Relaxed structures: Ag6Sn

In Ag6Sn, every Ag atom was replaced by Cu or Zn. Each began in the structure of Ag6Sn, and the atoms and the lattice relaxed within its symmetry.

Ag6Sn (R-3m), unstable to distortion according to a learned potential, relaxed in PBEsol (GPAW):
{"group": "R-3m", "cell": {"a": 4.619, "c": 19.963}, "sites": [["Ag", "6c", 0, 0, 0.1442], ["Ag", "6c", 0, 0, 0.2847], ["Ag", "6c", 0, 0, 0.4307], ["Sn", "3a", 0, 0, 0]]}

Cu6Sn (R-3m), unstable to distortion according to a learned potential, relaxed in PBEsol (GPAW):
{"group": "R-3m", "cell": {"a": 4.153, "c": 18.163}, "sites": [["Cu", "6c", 0, 0, 0.1445], ["Cu", "6c", 0, 0, 0.2779], ["Cu", "6c", 0, 0, 0.4321], ["Sn", "3a", 0, 0, 0]]}

Zn6Sn (R-3m), unstable to distortion according to a learned potential, relaxed in PBEsol (GPAW):
{"group": "R-3m", "cell": {"a": 4.171, "c": 23.154}, "sites": [["Sn", "3a", 0, 0, 0], ["Zn", "6c", 0, 0, 0.1422], ["Zn", "6c", 0, 0, 0.2617], ["Zn", "6c", 0, 0, 0.4366]]}

Zn6Sn (R-3m), held on the lattice of Ag6Sn, relaxed in r2SCAN (VASP):
{"group": "R-3m", "cell": {"a": 4.675, "c": 20.248}, "sites": [["Sn", "3a", 0, 0, 0], ["Zn", "6c", 0, 0, 0.1414], ["Zn", "6c", 0, 0, 0.2675], ["Zn", "6c", 0, 0, 0.4321]]}

Zn6Sn (R-3m), held on the lattice of Ag6Sn, relaxed in PBEsol (GPAW):
{"group": "R-3m", "cell": {"a": 4.619, "c": 19.962}, "sites": [["Sn", "3a", 0, 0, 0], ["Zn", "6c", 0, 0, 0.1444], ["Zn", "6c", 0, 0, 0.2723], ["Zn", "6c", 0, 0, 0.432]]}
